Computed properties of In4Se3S (R3m)

In4Se3S was built from InSe (R3m) by replacing 25% of the Se by S in an ordered pattern. Its cell repeats the parent's along one axis only, so it is a superlattice, whose gap and energy can be far from those of a well-mixed alloy.

We optimised the atoms and lattice with plane-wave PBE+D3(BJ), keeping the symmetry. We then ran the hybrid PBE0 on the result. For comparison we relaxed it with the machine-learned potential MACE-MPA-0+D3(BJ).

Computing times, on virtual CPUs of a shared Intel Xeon (Granite Rapids) server
Method | k-points | One run
PBE+D3(BJ) | 5×5×5 | 1.8 min on 1 CPU
r2SCAN+rVV10 | 5×5×5 | 48 s on 1 CPU
PBE0 | 3×3×3 | 3.6 min on 1 CPU
MACE-MPA-0+D3(BJ) | n/a | under 1 s on 1 CPU
One run is the wall time to compute the 8-atom cell from scratch, at fixed geometry with those k-points, plus any analysis of its bands, orbitals and charges, which differs between methods.

The formation energy's elemental references include the S8 molecule.

The crystal is trigonal (R3m). Its primitive cell in extended XYZ format, in Å:
8
Lattice="2.0033 3.4697 0 2.0033 -3.4697 0 0 2.3132 -16.4224" pbc="T T T"
S 2.003 -1.157 -1.213
Se 2.003 3.47 -9.485
Se 2.003 1.157 -12.432
Se 2.003 3.47 -4.098
In 2.003 -1.157 -13.729
In 2.003 1.157 -5.392
In 2.003 3.47 -0.105
In 2.003 1.157 -8.183

At 0 K, PBE+D3(BJ) finds no imaginary vibration at the zone centre.

Property | PBE+D3(BJ) | PBE0 | MACE-MPA-0+D3(BJ)
Band gap (eV) | 0.32 | 1.62 | n/a
Formation energy (eV/atom) | −0.502 | n/a | −0.524
Volume per atom (Å³) | 28.54 | n/a | 29.45
Bulk modulus (GPa) | 28 | n/a | 30
Harmonic-mean electron mass (m_e) | 0.072 | n/a | n/a

In PBE+D3(BJ) the gap is direct in this ordered cell; the valence edge is mainly Se p and S p. r2SCAN+rVV10 in a DFT program disagrees on the formation energy, giving −0.669 eV/atom.